Relaxed structures: GaNbO4

In GaNbO4, every Ga atom was replaced by Al or In. Each began in the structure of GaNbO4, and the atoms and the lattice relaxed within its symmetry.

GaNbO4 (I41md), relaxed in PBEsol:
{"group": "I4_1md", "cell": {"a": 6.569, "c": 6.04}, "sites": [["Ga", "4a", 0, 0, 0.7515], ["Nb", "4a", 0, 0, 0.242], ["O", "8b", 0, 0.1955, 0.5045], ["O", "8b", 0, 0.2015, 0.0121]]}

GaNbO4 (I41md), relaxed in r2SCAN+rVV10:
{"group": "I4_1md", "cell": {"a": 6.548, "c": 6.042}, "sites": [["Ga", "4a", 0, 0, 0.7518], ["Nb", "4a", 0, 0, 0.2417], ["O", "8b", 0, 0.1957, 0.5063], ["O", "8b", 0, 0.2009, 0.0102]]}

AlNbO4 (I41md), relaxed in PBEsol:
{"group": "I4_1md", "cell": {"a": 6.468, "c": 5.907}, "sites": [["Al", "4a", 0, 0, 0.7515], ["Nb", "4a", 0, 0, 0.2406], ["O", "8b", 0, 0.1945, 0.5155], ["O", "8b", 0, 0.2001, 0.0017]]}

AlNbO4 (I41md), relaxed in r2SCAN+rVV10:
{"group": "I4_1md", "cell": {"a": 6.45, "c": 5.913}, "sites": [["Al", "4a", 0, 0, 0.7516], ["Nb", "4a", 0, 0, 0.2404], ["O", "8b", 0, 0.1946, 0.5168], ["O", "8b", 0, 0.1998, 0.0006]]}

InNbO4 (I41md), relaxed in r2SCAN:
{"group": "I4_1md", "cell": {"a": 6.796, "c": 6.419}, "sites": [["In", "4a", 0, 0, 0.7527], ["Nb", "4a", 0, 0, 0.2446], ["O", "8b", 0, 0.1938, 0.0284], ["O", "8b", 0, 0.1983, 0.4862]]}

InNbO4 (I41md), relaxed in PBEsol:
{"group": "I4_1md", "cell": {"a": 6.794, "c": 6.401}, "sites": [["In", "4a", 0, 0, 0.753], ["Nb", "4a", 0, 0, 0.2458], ["O", "8b", 0, 0.1943, 0.0292], ["O", "8b", 0, 0.1983, 0.4847]]}

InNbO4 (I41md), relaxed in r2SCAN+rVV10:
{"group": "I4_1md", "cell": {"a": 6.776, "c": 6.411}, "sites": [["In", "4a", 0, 0, 0.7529], ["Nb", "4a", 0, 0, 0.2447], ["O", "8b", 0, 0.194, 0.0281], ["O", "8b", 0, 0.1984, 0.4864]]}

AlNbO4 (I41md), held on the lattice of GaNbO4, relaxed in r2SCAN:
{"group": "I4_1md", "cell": {"a": 6.566, "c": 6.049}, "sites": [["Al", "4a", 0, 0, 0.7489], ["Nb", "4a", 0, 0, 0.239], ["O", "8b", 0, 0.1941, 0.5154], ["O", "8b", 0, 0.1977, 0.004]]}

AlNbO4 (I41md), held on the lattice of GaNbO4, relaxed in PBEsol:
{"group": "I4_1md", "cell": {"a": 6.569, "c": 6.04}, "sites": [["Al", "4a", 0, 0, 0.749], ["Nb", "4a", 0, 0, 0.2395], ["O", "8b", 0, 0.1939, 0.5139], ["O", "8b", 0, 0.1984, 0.0051]]}

AlNbO4 (I41md), held on the lattice of GaNbO4, relaxed in r2SCAN+rVV10:
{"group": "I4_1md", "cell": {"a": 6.548, "c": 6.041}, "sites": [["Al", "4a", 0, 0, 0.7492], ["Nb", "4a", 0, 0, 0.2391], ["O", "8b", 0, 0.1942, 0.5155], ["O", "8b", 0, 0.1981, 0.0036]]}
